Computed properties of YGaSn (P-62m)

YGaSn was derived from YGaPb (P-62m; itself made from PrPdPb by substitution) by replacing Pb by Sn.

Structure relaxed by PBEsol in the program VASP. Relaxed separately: the machine-learned potential PET-OMAD-S.

Computing times, on virtual CPUs of a shared server
Method | k-points | One run
PBEsol (VASP) | 5×5×8 | 2.8 min on 2 CPUs
PET-OMAD-S | n/a | under 1 s on 1 CPU
One run is the wall time to compute the 9-atom cell from scratch, at fixed geometry with those k-points, plus any analysis of its bands, orbitals and charges, which differs between methods.

The density of states is a broadened average over interpolated bands, and can be 20% or more from the value at the Fermi level itself.

The crystal is hexagonal (P-62m). Its primitive cell in POSCAR format:
YGaSn
1.0
7.4711 0 0
-3.7355 6.4702 0
0 0 4.1988
Ga Y Sn
3 3 3
Direct
0.6667 0.3333 0
0.3333 0.6667 0
0 0 0.5
0.38 0.38 0.5
0.62 0 0.5
0 0.62 0.5
0.7204 0.7204 0
0.2796 0 0
0 0.2796 0

Property | PBEsol | PET-OMAD-S
Formation energy (eV/atom) | −0.599 | −0.595
Volume per atom (Å³) | 22.55 | 22.70
Bulk modulus (GPa) | n/a | 63
Density of states at E_F (states/eV per atom) | 0.40 | n/a

It has no band gap in PBEsol.

At 0 K, PET-OMAD-S finds no imaginary vibration in a supercell of 18 atoms.